Relaxed structures: SiGe

Films of SiGe with (001) faces were cut to different thicknesses. Hydrogen caps every broken bond. The in-plane lattice was held at the bulk's, and all atoms relaxed.

The (001) surface of SiGe (Pmma), 5.5 Å film, hydrogen-capped, relaxed in PBEsol (GPAW):
8
Lattice="3.927 0 0 0 3.9361 0 0 0 18.9507" pbc="T T F"
H 2.198 1.968 6.5
H 3.693 1.968 6.5
Ge 0.982 1.968 7.457
Si 0.982 0 8.814
Si 2.945 0 10.137
Ge 2.945 1.968 11.494
H 0.234 1.968 12.451
H 1.729 1.968 12.451

The (001) surface of SiGe (Pmma), 11.1 Å film, hydrogen-capped, relaxed in PBEsol (GPAW):
12
Lattice="3.927 0 0 0 3.9361 0 0 0 24.4985" pbc="T T F"
H 2.199 1.968 6.504
H 3.691 1.968 6.504
Ge 0.982 1.968 7.46
Si 0.982 0 8.82
Si 2.945 0 10.144
Ge 2.945 1.968 11.525
Ge 0.982 1.968 12.973
Si 0.982 0 14.354
Si 2.945 0 15.678
Ge 2.945 1.968 17.038
H 0.236 1.968 17.995
H 1.728 1.968 17.995

The (001) surface of SiGe (Pmma), 16.6 Å film, hydrogen-capped, relaxed in PBEsol (GPAW):
16
Lattice="3.927 0 0 0 3.9361 0 0 0 30.0462" pbc="T T F"
H 2.199 1.968 6.506
H 3.691 1.968 6.506
Ge 0.982 1.968 7.462
Si 0.982 0 8.822
Si 2.945 0 10.147
Ge 2.945 1.968 11.528
Ge 0.982 1.968 12.977
Si 0.982 0 14.361
Si 2.945 0 15.685
Ge 2.945 1.968 17.069
Ge 0.982 1.968 18.518
Si 0.982 0 19.9
Si 2.945 0 21.224
Ge 2.945 1.968 22.584
H 0.236 1.968 23.54
H 1.728 1.968 23.54

The (001) surface of SiGe (Pmma), 22.2 Å film, hydrogen-capped, relaxed in PBEsol (GPAW):
20
Lattice="3.927 0 0 0 3.9361 0 0 0 35.594" pbc="T T F"
H 2.2 1.968 6.507
H 3.691 1.968 6.507
Ge 0.982 1.968 7.463
Si 0.982 0 8.824
Si 2.945 0 10.148
Ge 2.945 1.968 11.53
Ge 0.982 1.968 12.979
Si 0.982 0 14.363
Si 2.945 0 15.687
Ge 2.945 1.968 17.072
Ge 0.982 1.968 18.522
Si 0.982 0 19.907
Si 2.945 0 21.231
Ge 2.945 1.968 22.615
Ge 0.982 1.968 24.064
Si 0.982 0 25.446
Si 2.945 0 26.77
Ge 2.945 1.968 28.131
H 0.236 1.968 29.087
H 1.727 1.968 29.087
